Relaxed structures: CsPbF3

In CsPbF3, every Pb atom was replaced by Sr, Cd or Sn. Each began in the structure of CsPbF3, and the atoms and the lattice relaxed within its symmetry.

CsSrF3 (Pm-3m), relaxed in LDA (GPAW):
{"group": "Pm-3m", "cell": {"a": 4.653}, "sites": [["Cs", "1b", 0.5, 0.5, 0.5], ["F", "3d", 0, 0, 0.5], ["Sr", "1a", 0, 0, 0]]}

CsCdF3 (Pm-3m), relaxed in LDA (GPAW):
{"group": "Pm-3m", "cell": {"a": 4.376}, "sites": [["Cd", "1a", 0, 0, 0], ["Cs", "1b", 0.5, 0.5, 0.5], ["F", "3d", 0, 0, 0.5]]}

CsSnF3 (Pm-3m), unstable to distortion according to a learned potential, relaxed in LDA (GPAW):
{"group": "Pm-3m", "cell": {"a": 4.621}, "sites": [["Cs", "1b", 0.5, 0.5, 0.5], ["F", "3d", 0, 0, 0.5], ["Sn", "1a", 0, 0, 0]]}

CsCdF3 (Pm-3m), held on the lattice of CsPbF3, relaxed in LDA (GPAW):
{"group": "Pm-3m", "cell": {"a": 4.718}, "sites": [["Cd", "1a", 0, 0, 0], ["Cs", "1b", 0.5, 0.5, 0.5], ["F", "3d", 0, 0, 0.5]]}
